Relaxed structures: Be2Cd2STe3

In Be2Cd2STe3, a fraction x of the Cd atoms was replaced by Zn. Every composition used one cell of 16 atoms with 4 of these sites, and the atoms and the lattice relaxed.

Be2Cd2STe3 (Pmm2), relaxed in PBEsol (VASP):
{"group": "Pmm2", "cell": {"a": 4.07, "b": 4.141, "c": 12.044}, "sites": [["Be", "1b", 0, 0.5, 0.2474], ["Be", "1c", 0.5, 0, 0.473], ["Cd", "1b", 0, 0.5, 0.7385], ["Cd", "1c", 0.5, 0, 0.044], ["S", "1d", 0.5, 0.5, 0.1668], ["Te", "1a", 0, 0, 0.3588], ["Te", "1a", 0, 0, 0.8892], ["Te", "1d", 0.5, 0.5, 0.5824]]}

Be4ZnCd3S2Te6 (Fmm2), relaxed in PBEsol (VASP):
{"group": "Fmm2", "cell": {"a": 8.126, "b": 8.203, "c": 23.684}, "sites": [["Be", "4a", 0, 0, 0.2628], ["Be", "4a", 0, 0, 0.7648], ["Be", "8b", 0.25, 0.25, 0.3793], ["Cd", "4a", 0, 0, 0.4792], ["Cd", "8b", 0.25, 0.25, 0.1282], ["S", "8c", 0, 0.2382, 0.9206], ["Te", "8c", 0, 0.2479, 0.7077], ["Te", "8d", 0.2358, 0, 0.0507], ["Te", "8d", 0.2471, 0, 0.322], ["Zn", "4a", 0, 0, 0.9762]]}

Be4ZnCd3S2Te6 (Fmm2), relaxed in r2SCAN (VASP):
{"group": "Fmm2", "cell": {"a": 8.197, "b": 8.276, "c": 23.906}, "sites": [["Be", "4a", 0, 0, 0.2629], ["Be", "4a", 0, 0, 0.7647], ["Be", "8b", 0.25, 0.25, 0.379], ["Cd", "4a", 0, 0, 0.4792], ["Cd", "8b", 0.25, 0.25, 0.1281], ["S", "8c", 0, 0.2376, 0.921], ["Te", "8c", 0, 0.248, 0.7075], ["Te", "8d", 0.2363, 0, 0.0506], ["Te", "8d", 0.247, 0, 0.322], ["Zn", "4a", 0, 0, 0.9766]]}

Be2ZnCdSTe3 (C2), relaxed in PBEsol (VASP):
{"group": "C2", "cell": {"a": 8.085, "b": 23.25, "c": 5.748, "beta": 134.65}, "sites": [["Be", "2a", 0, 0.2602, 0], ["Be", "2a", 0, 0.7624, 0], ["Be", "2b", 0, 0.3788, 0.5], ["Be", "2b", 0, 0.8798, 0.5], ["Cd", "2a", 0, 0.4814, 0], ["Cd", "2b", 0, 0.6266, 0.5], ["S", "4c", 0.2404, 0.9217, 0.4758], ["Te", "4c", 0.2226, 0.055, 0.972], ["Te", "4c", 0.2444, 0.2036, 0.5045], ["Te", "4c", 0.2489, 0.3207, 0.0038], ["Zn", "2a", 0, 0.979, 0], ["Zn", "2b", 0, 0.1298, 0.5]]}

Be2ZnCdSTe3 (C2), relaxed in r2SCAN (VASP):
{"group": "C2", "cell": {"a": 8.154, "b": 23.455, "c": 5.796, "beta": 134.64}, "sites": [["Be", "2a", 0, 0.3788, 0], ["Be", "2a", 0, 0.8793, 0], ["Be", "2b", 0, 0.2602, 0.5], ["Be", "2b", 0, 0.7621, 0.5], ["Cd", "2a", 0, 0.6266, 0], ["Cd", "2b", 0, 0.4812, 0.5], ["S", "4c", 0.2397, 0.9222, 0.974], ["Te", "4c", 0.2238, 0.0551, 0.4725], ["Te", "4c", 0.2439, 0.2033, 0.0042], ["Te", "4c", 0.2488, 0.3207, 0.5037], ["Zn", "2a", 0, 0.1294, 0], ["Zn", "2b", 0, 0.9799, 0.5]]}

Be4Zn3CdS2Te6 (Fmm2), relaxed in PBEsol (VASP):
{"group": "Fmm2", "cell": {"a": 8.031, "b": 8.087, "c": 23.001}, "sites": [["Be", "4a", 0, 0, 0.3812], ["Be", "4a", 0, 0, 0.8823], ["Be", "8b", 0.25, 0.25, 0.2614], ["Cd", "4a", 0, 0, 0.6249], ["S", "8d", 0.2473, 0, 0.4255], ["Te", "8c", 0, 0.2375, 0.0508], ["Te", "8c", 0, 0.2479, 0.8218], ["Te", "8d", 0.2412, 0, 0.2025], ["Zn", "4a", 0, 0, 0.1269], ["Zn", "8b", 0.25, 0.25, 0.4802]]}

Be4Zn3CdS2Te6 (Fmm2), relaxed in r2SCAN (VASP):
{"group": "Fmm2", "cell": {"a": 8.097, "b": 8.151, "c": 23.199}, "sites": [["Be", "4a", 0, 0, 0.3812], ["Be", "4a", 0, 0, 0.8819], ["Be", "8b", 0.25, 0.25, 0.2613], ["Cd", "4a", 0, 0, 0.6248], ["S", "8d", 0.2472, 0, 0.426], ["Te", "8c", 0, 0.2376, 0.0508], ["Te", "8c", 0, 0.248, 0.8218], ["Te", "8d", 0.2411, 0, 0.2022], ["Zn", "4a", 0, 0, 0.1266], ["Zn", "8b", 0.25, 0.25, 0.4806]]}

Be2Zn2STe3 (Pmm2), relaxed in PBEsol (VASP):
{"group": "Pmm2", "cell": {"a": 3.989, "b": 4.014, "c": 11.339}, "sites": [["Be", "1b", 0, 0.5, 0.2363], ["Be", "1c", 0.5, 0, 0.4819], ["S", "1d", 0.5, 0.5, 0.1469], ["Te", "1a", 0, 0, 0.3589], ["Te", "1a", 0, 0, 0.8903], ["Te", "1d", 0.5, 0.5, 0.6028], ["Zn", "1b", 0, 0.5, 0.748], ["Zn", "1c", 0.5, 0, 0.035]]}
